Computed properties of In2GaAlO6 (P-6m2)

The starting structure is that of InGaO3 (P6_3/mmc), with half of the Ga replaced by Al in one ordered arrangement.

We optimised the atoms and lattice with plane-wave PBE in our DFT code, keeping the symmetry. We then ran G0W0@PBE (VASP) on the result. For comparison we relaxed it with the machine-learned potential MACE-MPA-0 and r2SCAN (our DFT code).

Computing times, on virtual CPUs of a shared Intel Xeon (Granite Rapids) server
Method | k-points | One run
PBE (our DFT code) | 9×9×2 | 53 s on 1 CPU
r2SCAN (our DFT code) | 9×9×2 | 40 s on 1 CPU
HSE06 (our DFT code) | 5×5×1 | 65 s on 1 CPU
G0W0@PBE (VASP) | 4×4×1 | not given
MACE-MPA-0 | n/a | under 1 s on 1 CPU
One run is the wall time to compute the 10-atom cell from scratch, at fixed geometry with those k-points, plus any analysis of its bands, orbitals and charges, which differs between methods.

The G0W0@PBE gap is rough, as its k-mesh is coarse. In r2SCAN, the valence edge lies off the points of symmetry and was only roughly located, which at times puts the hole mass 10% or more off.

Property | Method and value
Band gap (eV) | PBE gives 1.64, G0W0@PBE gives 3.10, r2SCAN gives 2.51
Formation energy (eV/atom) | PBE gives −1.958, MACE-MPA-0 gives −2.151, r2SCAN gives −2.258
Volume per atom (Å³) | PBE gives 11.61, MACE-MPA-0 gives 11.63, r2SCAN gives 11.19
Bulk modulus (GPa) | PBE gives 175, MACE-MPA-0 gives 168, r2SCAN gives 203
Harmonic-mean electron mass (m_e) | PBE gives 0.223, r2SCAN gives 0.262
Harmonic-mean hole mass (m_e) | r2SCAN gives 1.89

In PBE the gap is indirect; the valence edge is mainly O p; the conduction edge is mainly In s, O s and Ga s.

At 0 K, PBE finds no imaginary vibration at the zone centre.

The crystal is hexagonal (P-6m2). Its primitive cell in fractional coordinates:
a, b, c = 3.327, 3.327, 12.114 Å; α, β, γ = 90°, 90°, 120°
O 0.6667 0.3333 0.156
O 0.3333 0.6667 0.665
O 0.3333 0.6667 0.335
O 0.6667 0.3333 0.844
O 0 0 0
O 0 0 0.5
Al 0.6667 0.3333 0
Ga 0.3333 0.6667 0.5
In 0 0 0.2456
In 0 0 0.7544

Al has 5 O at 1.89 to 1.92 Å; In has 6 O at 2.21 Å; Ga has 5 O at 1.92 to 2.00 Å.